Relaxed structures: Ti2HfCN2

One point defect at a time was put into Ti2HfCN2: C vacancy; Hf vacancy; B interstitial. The perfect cell has 24 atoms. Its lattice was held, and the atoms relaxed.

A neutral C vacancy in Ti2HfCN2 (P3m1), 24-atom cell, relaxed in r2SCAN (VASP):
{"group": "P3m1", "cell": {"a": 6.208, "c": 7.538}, "sites": [["C", "3d", 0.0015, 0.5008, 0.1568], ["Hf", "1c", "2/3", "1/3", 0.3287], ["Hf", "3d", 0.1682, 0.3364, 0.3364], ["N", "1b", "1/3", "2/3", 0.5086], ["N", "1c", "2/3", "1/3", 0.8325], ["N", "3d", 0.1653, 0.3307, 0.8303], ["N", "3d", 0.3348, 0.1674, 0.5133], ["Ti", "1a", 0, 0, 0.6791], ["Ti", "1b", "1/3", "2/3", 0.9987], ["Ti", "3d", 0.3476, 0.1738, 0.9872], ["Ti", "3d", 0.5003, 0.0007, 0.675]]}

A neutral C vacancy in Ti2HfCN2 (P3m1), 24-atom cell, relaxed in PBE (VASP):
{"group": "P3m1", "cell": {"a": 6.225, "c": 7.558}, "sites": [["C", "3d", 0.0014, 0.5007, 0.156], ["Hf", "1c", "2/3", "1/3", 0.3288], ["Hf", "3d", 0.1685, 0.3369, 0.3366], ["N", "1b", "1/3", "2/3", 0.5089], ["N", "1c", "2/3", "1/3", 0.8325], ["N", "3d", 0.1652, 0.3305, 0.831], ["N", "3d", 0.3343, 0.1672, 0.5135], ["Ti", "1a", 0, 0, 0.6802], ["Ti", "1b", "1/3", "2/3", 0.998], ["Ti", "3d", 0.3484, 0.1742, 0.9866], ["Ti", "3d", 0.5004, 0.0007, 0.675]]}

A neutral Hf vacancy in Ti2HfCN2 (P3m1), 24-atom cell, relaxed in r2SCAN (VASP):
{"group": "P3m1", "cell": {"a": 6.208, "c": 7.538}, "sites": [["C", "1b", "1/3", "2/3", 0.1578], ["C", "3d", 0.3403, 0.1702, 0.1497], ["Hf", "3d", 0.5001, 0.0002, 0.3321], ["N", "1a", 0, 0, 0.8288], ["N", "1c", "2/3", "1/3", 0.509], ["N", "3d", 0.1732, 0.3464, 0.5229], ["N", "3d", 0.5006, 0.0012, 0.8267], ["Ti", "1b", "1/3", "2/3", 0.6826], ["Ti", "1c", "2/3", "1/3", 0.9919], ["Ti", "3d", 0.1618, 0.3235, 0.0036], ["Ti", "3d", 0.3219, 0.1609, 0.6645]]}

A neutral B interstitial in Ti2HfCN2 (P3m1), 24-atom cell, relaxed in r2SCAN (VASP):
{"group": "P3m1", "cell": {"a": 6.208, "c": 7.538}, "sites": [["B", "1a", 0, 0, 0.1843], ["C", "1c", "2/3", "1/3", 0.1685], ["C", "3d", 0.1535, 0.307, 0.1618], ["Hf", "1b", "1/3", "2/3", 0.3357], ["Hf", "3d", 0.3404, 0.1702, 0.3551], ["N", "1a", 0, 0, 0.5351], ["N", "1b", "1/3", "2/3", 0.8368], ["N", "3d", 0.004, 0.502, 0.5206], ["N", "3d", 0.3439, 0.172, 0.8308], ["Ti", "1a", 0, 0, 0.9317], ["Ti", "1c", "2/3", "1/3", 0.6923], ["Ti", "3d", 0.1731, 0.3462, 0.6756], ["Ti", "3d", 0.5012, 0.0025, 0.0051]]}

A neutral B interstitial in Ti2HfCN2 (P3m1), 24-atom cell, relaxed in PBE (VASP):
{"group": "P3m1", "cell": {"a": 6.225, "c": 7.558}, "sites": [["B", "1a", 0, 0, 0.1846], ["C", "1c", "2/3", "1/3", 0.168], ["C", "3d", 0.1527, 0.3054, 0.1611], ["Hf", "1b", "1/3", "2/3", 0.3345], ["Hf", "3d", 0.3409, 0.1704, 0.3558], ["N", "1a", 0, 0, 0.5348], ["N", "1b", "1/3", "2/3", 0.8375], ["N", "3d", 0.0048, 0.5024, 0.5212], ["N", "3d", 0.3436, 0.1718, 0.8309], ["Ti", "1a", 0, 0, 0.9311], ["Ti", "1c", "2/3", "1/3", 0.6927], ["Ti", "3d", 0.1736, 0.3473, 0.6758], ["Ti", "3d", 0.5015, 0.0029, 0.0045]]}
